Relaxed structures: TaCo2Al

In TaCo2Al, one Ta atom in 8 was replaced by Y, Pd or Re. All runs used one cell of 32 atoms, in which the atoms and the lattice relaxed.

Y substituting for Ta in TaCo2Al (Fm-3m), 1 in 8, spin-polarized, relaxed in PBEsol:
{"group": "Fm-3m", "cell": {"a": 11.84}, "sites": [["Al", "8c", 0.25, 0.25, 0.25], ["Al", "24e", 0, 0, 0.2527], ["Co", "32f", 0.125, 0.125, 0.375], ["Co", "32f", 0.1306, 0.1306, 0.1306], ["Ta", "4b", 0, 0, 0.5], ["Ta", "24d", 0, 0.25, 0.25], ["Y", "4a", 0, 0, 0]]}

Y substituting for Ta in TaCo2Al (Fm-3m), 1 in 8, spin-polarized, relaxed in r2SCAN:
{"group": "Fm-3m", "cell": {"a": 11.911}, "sites": [["Al", "8c", 0.25, 0.25, 0.25], ["Al", "24e", 0, 0, 0.2529], ["Co", "32f", 0.1251, 0.1251, 0.3749], ["Co", "32f", 0.1305, 0.1305, 0.1305], ["Ta", "4b", 0, 0, 0.5], ["Ta", "24d", 0, 0.25, 0.25], ["Y", "4a", 0, 0, 0]]}

Pd substituting for Ta in TaCo2Al (Fm-3m), 1 in 8, spin-polarized, relaxed in PBEsol:
{"group": "Fm-3m", "cell": {"a": 11.736}, "sites": [["Al", "8c", 0.25, 0.25, 0.25], ["Al", "24e", 0, 0, 0.2436], ["Co", "32f", 0.124, 0.124, 0.376], ["Co", "32f", 0.1289, 0.1289, 0.1289], ["Pd", "4a", 0, 0, 0], ["Ta", "4b", 0, 0, 0.5], ["Ta", "24d", 0, 0.25, 0.25]]}

Pd substituting for Ta in TaCo2Al (Fm-3m), 1 in 8, spin-polarized, relaxed in r2SCAN (doubtful):
{"group": "Fm-3m", "cell": {"a": 11.825}, "sites": [["Al", "8c", 0.25, 0.25, 0.25], ["Al", "24e", 0, 0, 0.2492], ["Co", "32f", 0.1248, 0.1248, 0.3752], ["Co", "32f", 0.1254, 0.1254, 0.1254], ["Pd", "4a", 0, 0, 0], ["Ta", "4b", 0, 0, 0.5], ["Ta", "24d", 0, 0.25, 0.25]]}

Pd substituting for Ta in TaCo2Al (Fm-3m), 1 in 8, spin-polarized, relaxed in HSE06 (doubtful):
{"group": "Fm-3m", "cell": {"a": 11.87}, "sites": [["Al", "8c", 0.25, 0.25, 0.25], ["Al", "24e", 0, 0, 0.2499], ["Co", "32f", 0.1249, 0.1249, 0.3751], ["Co", "32f", 0.1255, 0.1255, 0.1255], ["Pd", "4a", 0, 0, 0], ["Ta", "4b", 0, 0, 0.5], ["Ta", "24d", 0, 0.25, 0.25]]}

Re substituting for Ta in TaCo2Al (Fm-3m), 1 in 8, spin-polarized, relaxed in PBEsol:
{"group": "Fm-3m", "cell": {"a": 11.752}, "sites": [["Al", "8c", 0.25, 0.25, 0.25], ["Al", "24e", 0, 0, 0.2484], ["Co", "32f", 0.1239, 0.1239, 0.1239], ["Co", "32f", 0.1247, 0.1247, 0.3753], ["Re", "4a", 0, 0, 0], ["Ta", "4b", 0, 0, 0.5], ["Ta", "24d", 0, 0.25, 0.25]]}

Re substituting for Ta in TaCo2Al (Fm-3m), 1 in 8, spin-polarized, relaxed in r2SCAN:
{"group": "Fm-3m", "cell": {"a": 11.822}, "sites": [["Al", "8c", 0.25, 0.25, 0.25], ["Al", "24e", 0, 0, 0.2487], ["Co", "32f", 0.1237, 0.1237, 0.1237], ["Co", "32f", 0.1248, 0.1248, 0.3752], ["Re", "4a", 0, 0, 0], ["Ta", "4b", 0, 0, 0.5], ["Ta", "24d", 0, 0.25, 0.25]]}

Re substituting for Ta in TaCo2Al (Fm-3m), 1 in 8, spin-polarized, relaxed in HSE06:
{"group": "Fm-3m", "cell": {"a": 11.854}, "sites": [["Al", "8c", 0.25, 0.25, 0.25], ["Al", "24e", 0, 0, 0.2488], ["Co", "32f", 0.1237, 0.1237, 0.1237], ["Co", "32f", 0.1248, 0.1248, 0.3752], ["Re", "4a", 0, 0, 0], ["Ta", "4b", 0, 0, 0.5], ["Ta", "24d", 0, 0.25, 0.25]]}
